Relaxed structures: Ge4Si3C

One point defect at a time was put into Ge4Si3C: Si vacancy (site 1 of 3); Ge-on-Si antisite (site 3 of 3). The perfect cell has 32 atoms. Its lattice was held, and the atoms relaxed.

A neutral Si vacancy (site 1 of 3) in Ge4Si3C (P3m1), 32-atom cell, relaxed in PBE (GPAW):
{"group": "P3m1", "cell": {"a": 7.595, "c": 12.604}, "sites": [["C", "1c", "2/3", "1/3", 0.0354], ["C", "3d", 0.1695, 0.3389, 0.0398], ["Ge", "1a", 0, 0, 0.9931], ["Ge", "1c", "2/3", "1/3", 0.1971], ["Ge", "1c", "2/3", "1/3", 0.5287], ["Ge", "1c", "2/3", "1/3", 0.7254], ["Ge", "3d", 0.1573, 0.3146, 0.5243], ["Ge", "3d", 0.1653, 0.3305, 0.724], ["Ge", "3d", 0.1694, 0.3389, 0.1995], ["Ge", "3d", 0.5002, 0.0003, 0.989], ["Si", "1a", 0, 0, 0.4276], ["Si", "1a", 0, 0, 0.7976], ["Si", "3d", 0.001, 0.5005, 0.7938], ["Si", "3d", 0.0035, 0.5018, 0.4623], ["Si", "3d", 0.5027, 0.0053, 0.2754]]}

A neutral Ge-on-Si antisite (site 3 of 3) in Ge4Si3C (P3m1), 32-atom cell, relaxed in PBE (GPAW):
{"group": "P3m1", "cell": {"a": 7.595, "c": 12.604}, "sites": [["C", "1c", "2/3", "1/3", 0.0352], ["C", "3d", 0.1668, 0.3336, 0.0364], ["Ge", "1a", 0, 0, 0.7962], ["Ge", "1a", 0, 0, 0.9927], ["Ge", "1c", "2/3", "1/3", 0.1965], ["Ge", "1c", "2/3", "1/3", 0.5289], ["Ge", "1c", "2/3", "1/3", 0.7259], ["Ge", "3d", 0.0003, 0.5001, 0.9899], ["Ge", "3d", 0.1669, 0.3337, 0.1977], ["Ge", "3d", 0.1671, 0.3341, 0.5277], ["Ge", "3d", 0.1689, 0.3377, 0.7241], ["Si", "1a", 0, 0, 0.2708], ["Si", "1a", 0, 0, 0.4578], ["Si", "3d", 0.0003, 0.5001, 0.7954], ["Si", "3d", 0.5003, 0.0006, 0.2704], ["Si", "3d", 0.5004, 0.0007, 0.4571]]}
